Relaxed structures: YScIrNi

In YScIrNi, every Ir atom was replaced by Cu, Zn or Rh. Each began in the structure of YScIrNi, and the atoms and the lattice relaxed within its symmetry.

YScIrNi (F-43m), relaxed in LDA (Quantum ESPRESSO):
{"group": "F-43m", "cell": {"a": 6.47}, "sites": [["Ir", "4d", 0.25, 0.25, 0.75], ["Ni", "4c", 0.25, 0.25, 0.25], ["Sc", "4b", 0, 0, 0.5], ["Y", "4a", 0, 0, 0]]}

YScCuNi (F-43m), relaxed in PBEsol (our DFT code):
{"group": "F-43m", "cell": {"a": 6.553}, "sites": [["Cu", "4d", 0.25, 0.25, 0.75], ["Ni", "4c", 0.25, 0.25, 0.25], ["Sc", "4b", 0, 0, 0.5], ["Y", "4a", 0, 0, 0]]}

YScCuNi (F-43m), relaxed in LDA (Quantum ESPRESSO):
{"group": "F-43m", "cell": {"a": 6.466}, "sites": [["Cu", "4d", 0.25, 0.25, 0.75], ["Ni", "4c", 0.25, 0.25, 0.25], ["Sc", "4b", 0, 0, 0.5], ["Y", "4a", 0, 0, 0]]}

YScZnNi (F-43m), unstable to distortion according to a learned potential, relaxed in PBEsol (our DFT code):
{"group": "F-43m", "cell": {"a": 6.649}, "sites": [["Ni", "4c", 0.25, 0.25, 0.25], ["Sc", "4b", 0, 0, 0.5], ["Y", "4a", 0, 0, 0], ["Zn", "4d", 0.25, 0.25, 0.75]]}

YScZnNi (F-43m), unstable to distortion according to a learned potential, relaxed in LDA (Quantum ESPRESSO):
{"group": "F-43m", "cell": {"a": 6.559}, "sites": [["Ni", "4c", 0.25, 0.25, 0.25], ["Sc", "4b", 0, 0, 0.5], ["Y", "4a", 0, 0, 0], ["Zn", "4d", 0.25, 0.25, 0.75]]}

YScRhNi (F-43m), relaxed in PBEsol (our DFT code):
{"group": "F-43m", "cell": {"a": 6.535}, "sites": [["Ni", "4c", 0.25, 0.25, 0.25], ["Rh", "4d", 0.25, 0.25, 0.75], ["Sc", "4b", 0, 0, 0.5], ["Y", "4a", 0, 0, 0]]}

YScRhNi (F-43m), relaxed in LDA (Quantum ESPRESSO):
{"group": "F-43m", "cell": {"a": 6.462}, "sites": [["Ni", "4c", 0.25, 0.25, 0.25], ["Rh", "4d", 0.25, 0.25, 0.75], ["Sc", "4b", 0, 0, 0.5], ["Y", "4a", 0, 0, 0]]}

YScCuNi (F-43m), held on the lattice of YScIrNi, spin-polarized, relaxed in r2SCAN (our DFT code):
{"group": "F-43m", "cell": {"a": 6.592}, "sites": [["Cu", "4d", 0.25, 0.25, 0.75], ["Ni", "4c", 0.25, 0.25, 0.25], ["Sc", "4b", 0, 0, 0.5], ["Y", "4a", 0, 0, 0]]}

YScCuNi (F-43m), held on the lattice of YScIrNi, spin-polarized, relaxed in PBEsol (our DFT code):
{"group": "F-43m", "cell": {"a": 6.536}, "sites": [["Cu", "4d", 0.25, 0.25, 0.75], ["Ni", "4c", 0.25, 0.25, 0.25], ["Sc", "4b", 0, 0, 0.5], ["Y", "4a", 0, 0, 0]]}

YScCuNi (F-43m), held on the lattice of YScIrNi, spin-polarized, relaxed in LDA (Quantum ESPRESSO):
{"group": "F-43m", "cell": {"a": 6.47}, "sites": [["Cu", "4d", 0.25, 0.25, 0.75], ["Ni", "4c", 0.25, 0.25, 0.25], ["Sc", "4b", 0, 0, 0.5], ["Y", "4a", 0, 0, 0]]}
